Relaxed structures: Tl3SbS3

A uniaxial stress strained Tl3SbS3 along [11-20]. Positive strain is tensile. Indices refer to the conventional cell of the ordered crystal (R3m). The atoms and the rest of the lattice relaxed, so that the only stress is the imposed one.

Tl3SbS3 (R3m), relaxed in PBEsol:
{"group": "R3m", "cell": {"a": 9.378, "c": 7.368}, "sites": [["S", "9b", 0.2011, 0.4022, 0.8292], ["Sb", "3a", 0, 0, 0.0005], ["Tl", "9b", 0.2061, 0.4122, 0.2374]]}

Tl3SbS3 (R3m), +0.75% uniaxial strain along [11-20], relaxed in PBEsol:
{"group": "Cm", "cell": {"a": 7.298, "b": 9.448, "c": 5.935, "beta": 113.49}, "sites": [["S", "2a", 0.0296, 0, 0.4269], ["S", "4b", 0.2285, 0.1972, 0.0301], ["Sb", "2a", 0.0004, 0, 0], ["Tl", "2a", 0.4433, 0, 0.8252], ["Tl", "4b", 0.1351, 0.3082, 0.4442]]}

Tl3SbS3 (R3m), +0.75% uniaxial strain along [11-20], relaxed in r2SCAN:
{"group": "Cm", "cell": {"a": 7.49, "b": 9.751, "c": 6.111, "beta": 114.11}, "sites": [["S", "2a", 0.4677, 0.5, 0.5814], ["S", "4b", 0.2733, 0.3087, 0.9661], ["Sb", "2a", 0.4921, 0.5, 0.9925], ["Tl", "2a", 0.0622, 0.5, 0.1724], ["Tl", "4b", 0.3655, 0.1959, 0.5605]]}

Tl3SbS3 (R3m), +1.5% uniaxial strain along [11-20], relaxed in PBEsol:
{"group": "Cm", "cell": {"a": 7.285, "b": 9.519, "c": 5.924, "beta": 113.6}, "sites": [["S", "2a", 0.0284, 0, 0.4265], ["S", "4b", 0.2285, 0.1961, 0.0299], ["Sb", "2a", 0.0003, 0, 0.9994], ["Tl", "2a", 0.4429, 0, 0.8248], ["Tl", "4b", 0.1359, 0.3073, 0.4449]]}

Tl3SbS3 (R3m), +1.5% uniaxial strain along [11-20], relaxed in r2SCAN:
{"group": "Cm", "cell": {"a": 7.477, "b": 9.824, "c": 6.101, "beta": 114.23}, "sites": [["S", "2a", 0.4694, 0.5, 0.5821], ["S", "4b", 0.2731, 0.31, 0.9659], ["Sb", "2a", 0.4924, 0.5, 0.993], ["Tl", "2a", 0.063, 0.5, 0.1731], ["Tl", "4b", 0.3642, 0.197, 0.5597]]}

Tl3SbS3 (R3m), +2.25% uniaxial strain along [11-20], relaxed in PBEsol:
{"group": "Cm", "cell": {"a": 7.272, "b": 9.589, "c": 5.914, "beta": 113.69}, "sites": [["S", "2a", 0.0269, 0, 0.426], ["S", "4b", 0.2286, 0.1948, 0.0299], ["Sb", "2a", 0.0001, 0, 0.9988], ["Tl", "2a", 0.4422, 0, 0.8242], ["Tl", "4b", 0.137, 0.3063, 0.4458]]}

Tl3SbS3 (R3m), +2.25% uniaxial strain along [11-20], relaxed in r2SCAN:
{"group": "Cm", "cell": {"a": 7.463, "b": 9.896, "c": 6.092, "beta": 114.34}, "sites": [["S", "2a", 0.4716, 0.5, 0.583], ["S", "4b", 0.2727, 0.3113, 0.9656], ["Sb", "2a", 0.4928, 0.5, 0.9935], ["Tl", "2a", 0.0641, 0.5, 0.1741], ["Tl", "4b", 0.3628, 0.198, 0.5588]]}

Tl3SbS3 (R3m), +2.25% uniaxial strain along [11-20], other dimensions held, relaxed in PBEsol:
{"group": "Cm", "cell": {"a": 7.311, "b": 9.589, "c": 5.945, "beta": 113.38}, "sites": [["S", "2a", 0.0282, 0, 0.4263], ["S", "4b", 0.2293, 0.1948, 0.031], ["Sb", "2a", 0.0023, 0, 0.0016], ["Tl", "2a", 0.4407, 0, 0.8232], ["Tl", "4b", 0.1354, 0.3062, 0.4437]]}

Tl3SbS3 (R3m), +2.25% uniaxial strain along [11-20], other dimensions held, relaxed in r2SCAN:
{"group": "Cm", "cell": {"a": 7.504, "b": 9.896, "c": 6.123, "beta": 113.99}, "sites": [["S", "2a", 0.0306, 0, 0.4179], ["S", "4b", 0.228, 0.1888, 0.0355], ["Sb", "2a", 0.0096, 0, 0.0093], ["Tl", "2a", 0.4344, 0, 0.8253], ["Tl", "4b", 0.135, 0.3018, 0.4385]]}
